Relaxed structures: WH

In WH, one W atom in 18 was replaced by Mo or Ta. All runs used one cell of 36 atoms, in which the atoms and the lattice relaxed.

WH (P-3m1), relaxed in r2SCAN:
{"group": "P-3m1", "cell": {"a": 2.928, "c": 4.729}, "sites": [["H", "1a", 0, 0, 0], ["H", "1b", 0, 0, 0.5], ["W", "2d", "1/3", "2/3", 0.7498]]}

WH (P-3m1), relaxed in PBEsol:
{"group": "P-3m1", "cell": {"a": 2.92, "c": 4.715}, "sites": [["H", "1a", 0, 0, 0], ["H", "1b", 0, 0, 0.5], ["W", "2d", "1/3", "2/3", 0.2501]]}

WH (P-3m1), relaxed in HSE06:
{"group": "P-3m1", "cell": {"a": 2.922, "c": 4.711}, "sites": [["H", "1a", 0, 0, 0], ["H", "1b", 0, 0, 0.5], ["W", "2d", "1/3", "2/3", 0.7497]]}

WH (P-3m1), relaxed in HSE12s:
{"group": "P-3m1", "cell": {"a": 2.916, "c": 4.705}, "sites": [["H", "1a", 0, 0, 0], ["H", "1b", 0, 0, 0.5], ["W", "2d", "1/3", "2/3", 0.7497]]}

Mo substituting for W in WH (P-3m1), 1 in 18, relaxed in r2SCAN:
{"group": "R3m", "cell": {"a": 8.781, "c": 14.19}, "sites": [["H", "9b", 0.1105, 0.2209, 0.0553], ["H", "9b", 0.1105, 0.5553, 0.2222], ["H", "9b", 0.1106, 0.2212, 0.8894], ["H", "9b", 0.1106, 0.5553, 0.3891], ["H", "9b", 0.1108, 0.5554, 0.0554], ["H", "9b", 0.1111, 0.2221, 0.2219], ["Mo", "3a", 0, 0, 0.9723], ["W", "3a", 0, 0, 0.3056], ["W", "3a", 0, 0, 0.639], ["W", "9b", 0.2221, 0.1111, 0.8057], ["W", "9b", 0.2222, 0.1111, 0.1387], ["W", "9b", 0.2222, 0.4444, 0.1387], ["W", "18c", 0, 0.3331, 0.6389]]}

Mo substituting for W in WH (P-3m1), 1 in 18, relaxed in PBEsol:
{"group": "R3m", "cell": {"a": 8.756, "c": 14.143}, "sites": [["H", "9b", 0.1102, 0.2204, 0.0552], ["H", "9b", 0.1104, 0.2208, 0.8895], ["H", "9b", 0.1106, 0.5553, 0.2222], ["H", "9b", 0.1106, 0.5553, 0.3891], ["H", "9b", 0.1108, 0.5554, 0.0554], ["H", "9b", 0.1111, 0.2222, 0.222], ["Mo", "3a", 0, 0, 0.9723], ["W", "3a", 0, 0, 0.3056], ["W", "3a", 0, 0, 0.6389], ["W", "9b", 0.2221, 0.111, 0.8057], ["W", "9b", 0.2222, 0.1111, 0.1387], ["W", "9b", 0.2222, 0.4444, 0.1387], ["W", "18c", 0.0001, 0.3332, 0.6389]]}

Mo substituting for W in WH (P-3m1), 1 in 18, relaxed in HSE06:
{"group": "R3m", "cell": {"a": 8.763, "c": 14.131}, "sites": [["H", "9b", 0.1101, 0.2201, 0.055], ["H", "9b", 0.1102, 0.2204, 0.8897], ["H", "9b", 0.1104, 0.5552, 0.2222], ["H", "9b", 0.1105, 0.5553, 0.3892], ["H", "9b", 0.1108, 0.5554, 0.0554], ["H", "9b", 0.1111, 0.2222, 0.2218], ["Mo", "3a", 0, 0, 0.9723], ["W", "3a", 0, 0, 0.3057], ["W", "3a", 0, 0, 0.639], ["W", "9b", 0.2221, 0.111, 0.8058], ["W", "9b", 0.2222, 0.1111, 0.1386], ["W", "9b", 0.2222, 0.4444, 0.1387], ["W", "18c", 0.0001, 0.3336, 0.3056]]}

Mo substituting for W in WH (P-3m1), 1 in 18, relaxed in HSE12s:
{"group": "R3m", "cell": {"a": 8.743, "c": 14.115}, "sites": [["H", "9b", 0.11, 0.2201, 0.055], ["H", "9b", 0.1102, 0.2204, 0.8897], ["H", "9b", 0.1104, 0.5552, 0.2222], ["H", "9b", 0.1105, 0.5553, 0.3892], ["H", "9b", 0.1108, 0.5554, 0.0554], ["H", "9b", 0.1111, 0.2222, 0.2218], ["Mo", "3a", 0, 0, 0.9723], ["W", "3a", 0, 0, 0.3057], ["W", "3a", 0, 0, 0.639], ["W", "9b", 0.2221, 0.111, 0.8058], ["W", "9b", 0.2222, 0.1111, 0.1386], ["W", "9b", 0.2222, 0.4444, 0.1387], ["W", "18c", 0.0001, 0.3336, 0.3056]]}

Ta substituting for W in WH (P-3m1), 1 in 18, relaxed in r2SCAN:
{"group": "R3m", "cell": {"a": 8.783, "c": 14.289}, "sites": [["H", "9b", 0.1068, 0.5534, 0.7226], ["H", "9b", 0.109, 0.5545, 0.5545], ["H", "9b", 0.1101, 0.2202, 0.3895], ["H", "9b", 0.1102, 0.2205, 0.2225], ["H", "9b", 0.1105, 0.221, 0.7214], ["H", "9b", 0.1109, 0.5555, 0.2224], ["Ta", "3a", 0, 0, 0.9723], ["W", "3a", 0, 0, 0.3064], ["W", "3a", 0, 0, 0.638], ["W", "9b", 0.2219, 0.4439, 0.4703], ["W", "9b", 0.222, 0.4441, 0.8072], ["W", "9b", 0.2222, 0.1111, 0.4727], ["W", "18c", 0.0003, 0.3352, 0.9723]]}

Ta substituting for W in WH (P-3m1), 1 in 18, relaxed in PBEsol:
{"group": "R3m", "cell": {"a": 8.759, "c": 14.239}, "sites": [["H", "9b", 0.107, 0.5535, 0.7227], ["H", "9b", 0.1091, 0.5546, 0.5546], ["H", "9b", 0.1101, 0.2203, 0.3895], ["H", "9b", 0.1103, 0.2207, 0.2224], ["H", "9b", 0.1106, 0.5553, 0.2224], ["H", "9b", 0.1107, 0.2213, 0.7215], ["Ta", "3a", 0, 0, 0.9723], ["W", "3a", 0, 0, 0.3063], ["W", "3a", 0, 0, 0.6381], ["W", "9b", 0.222, 0.4439, 0.4705], ["W", "9b", 0.222, 0.444, 0.807], ["W", "9b", 0.2222, 0.1111, 0.4726], ["W", "18c", 0.0003, 0.3351, 0.9723]]}

Ta substituting for W in WH (P-3m1), 1 in 18, relaxed in HSE06:
{"group": "R3m", "cell": {"a": 8.765, "c": 14.239}, "sites": [["H", "9b", 0.1057, 0.5529, 0.7228], ["H", "9b", 0.1081, 0.554, 0.5543], ["H", "9b", 0.1101, 0.2202, 0.3895], ["H", "9b", 0.1101, 0.2203, 0.2227], ["H", "9b", 0.1101, 0.2203, 0.721], ["H", "9b", 0.1109, 0.2217, 0.5555], ["Ta", "3a", 0, 0, 0.9722], ["W", "3a", 0, 0, 0.3067], ["W", "3a", 0, 0, 0.638], ["W", "9b", 0.2219, 0.4438, 0.4699], ["W", "9b", 0.2221, 0.4443, 0.8077], ["W", "9b", 0.2222, 0.4443, 0.1394], ["W", "18c", 0.0003, 0.3355, 0.9724]]}

Ta substituting for W in WH (P-3m1), 1 in 18, relaxed in HSE12s:
{"group": "R3m", "cell": {"a": 8.746, "c": 14.225}, "sites": [["H", "9b", 0.1055, 0.5528, 0.7228], ["H", "9b", 0.1079, 0.554, 0.5543], ["H", "9b", 0.1101, 0.2202, 0.721], ["H", "9b", 0.1101, 0.2203, 0.2227], ["H", "9b", 0.1101, 0.2203, 0.3895], ["H", "9b", 0.1108, 0.2217, 0.5555], ["Ta", "3a", 0, 0, 0.9722], ["W", "3a", 0, 0, 0.3067], ["W", "3a", 0, 0, 0.6379], ["W", "9b", 0.2219, 0.4438, 0.4699], ["W", "9b", 0.2221, 0.4442, 0.8078], ["W", "9b", 0.2222, 0.4443, 0.1394], ["W", "18c", 0.0003, 0.3355, 0.9724]]}
